Relaxed structures: SnSi4C5

In SnSi4C5, one Si atom in 12 (site 1 of 4) was replaced by Al or Ge. All runs used one cell of 30 atoms, in which the atoms and the lattice relaxed.

Al substituting for Si (site 1 of 4) in SnSi4C5 (Cm), 1 in 12, relaxed in r2SCAN (VASP):
30
Lattice="5.2918 -4.7382 0.0074 5.2918 4.7382 0.0074 -3.8391 0 6.8286" pbc="T T T"
C 5.227 -1.592 0.017
C 10.519 0.013 0.024
C 5.206 1.579 0.043
Si 5.739 -3.159 0.998
Si 5.724 -0.018 0.996
Si 5.724 3.176 0.996
C 2.297 -1.573 1.12
C 7.589 -0.006 1.127
C 2.308 1.579 1.115
Sn 2.913 -3.159 2.42
Sn 2.914 -0.002 2.428
Sn 2.914 3.161 2.428
C 5.014 -0.077 2.726
C 5.014 3.235 2.726
C 5.044 -3.159 2.773
Si 5.358 -1.579 3.798
Si 0.066 -0.001 3.79
Al 5.356 1.579 3.81
C 1.964 -3.159 4.324
C 1.879 0 4.317
C 1.879 3.158 4.317
Si 2.413 -1.591 5.221
Si -2.878 0.011 5.213
Si 2.394 1.579 5.251
C 4.333 -1.568 5.426
C -0.959 -0.011 5.419
C 4.265 1.579 5.499
Si -0.487 -1.592 6.4
Si 4.805 0.013 6.408
Si -0.483 1.579 6.396

Al substituting for Si (site 1 of 4) in SnSi4C5 (Cm), 1 in 12, relaxed in PBEsol (VASP):
30
Lattice="5.2899 -4.7393 0.0068 5.2899 4.7393 0.0068 -3.8384 0 6.8234" pbc="T T T"
C 5.226 -1.592 0.017
C 10.516 0.013 0.023
C 5.203 1.58 0.043
Si 5.735 -3.16 0.997
Si 5.721 -0.017 0.992
Si 5.721 3.176 0.992
C 2.298 -1.574 1.121
C 7.588 -0.006 1.128
C 2.309 1.58 1.117
Sn 2.912 -3.16 2.416
Sn 2.91 -0.002 2.425
Sn 2.91 3.161 2.425
C 5.008 -0.078 2.722
C 5.008 3.237 2.722
C 5.04 -3.16 2.77
Si 5.353 -1.579 3.795
Si 0.063 0 3.788
Al 5.352 1.58 3.804
C 1.967 -3.16 4.319
C 1.878 0.001 4.313
C 1.878 3.159 4.313
Si 2.415 -1.589 5.217
Si -2.875 0.009 5.211
Si 2.393 1.58 5.247
C 4.331 -1.568 5.422
C -0.959 -0.012 5.415
C 4.262 1.58 5.497
Si -0.484 -1.591 6.394
Si 4.806 0.011 6.401
Si -0.483 1.58 6.389

Ge substituting for Si (site 1 of 4) in SnSi4C5 (Cm), 1 in 12, relaxed in r2SCAN (VASP):
30
Lattice="5.279 -4.7677 0.0007 5.279 4.7677 0.0007 -3.8384 0 6.8064" pbc="T T T"
C 5.215 -1.596 0.021
C 10.494 0.007 0.022
C 5.203 1.589 0.037
Si 5.737 -3.178 0.987
Si 5.728 -0.009 0.978
Si 5.728 3.188 0.978
C 2.301 -1.588 1.123
C 7.58 -0.001 1.123
C 2.311 1.589 1.118
Sn 2.905 -3.178 2.372
Sn 2.875 -0.004 2.382
Sn 2.875 3.183 2.382
C 4.999 -0.062 2.722
C 4.999 3.24 2.722
C 5.028 -3.178 2.757
Si 5.336 -1.6 3.786
Si 0.057 0.011 3.785
Ge 5.33 1.589 3.784
C 1.942 -3.178 4.295
C 1.871 0.001 4.294
C 1.871 3.178 4.294
Si 2.397 -1.587 5.205
Si -2.882 -0.003 5.204
Si 2.371 1.589 5.216
C 4.312 -1.584 5.4
C -0.967 -0.005 5.399
C 4.27 1.589 5.459
Si -0.498 -1.587 6.393
Si 4.781 -0.002 6.393
Si -0.496 1.589 6.383

Ge substituting for Si (site 1 of 4) in SnSi4C5 (Cm), 1 in 12, relaxed in PBEsol (VASP):
30
Lattice="5.2781 -4.7676 -0.0013 5.2781 4.7676 -0.0013 -3.8403 0 6.8013" pbc="T T T"
C 5.213 -1.596 0.02
C 10.491 0.007 0.019
C 5.202 1.589 0.035
Si 5.734 -3.178 0.984
Si 5.724 -0.009 0.974
Si 5.724 3.187 0.974
C 2.301 -1.589 1.122
C 7.579 -0.001 1.121
C 2.311 1.589 1.118
Sn 2.904 -3.178 2.37
Sn 2.873 -0.004 2.38
Sn 2.873 3.183 2.38
C 4.994 -0.059 2.719
C 4.994 3.237 2.719
C 5.025 -3.178 2.752
Si 5.332 -1.6 3.78
Si 0.054 0.011 3.781
Ge 5.327 1.589 3.778
C 1.939 -3.178 4.288
C 1.871 0.001 4.289
C 1.871 3.178 4.289
Si 2.397 -1.586 5.2
Si -2.881 -0.003 5.201
Si 2.371 1.589 5.21
C 4.309 -1.585 5.393
C -0.969 -0.005 5.394
C 4.269 1.589 5.449
Si -0.498 -1.587 6.384
Si 4.78 -0.002 6.383
Si -0.496 1.589 6.374
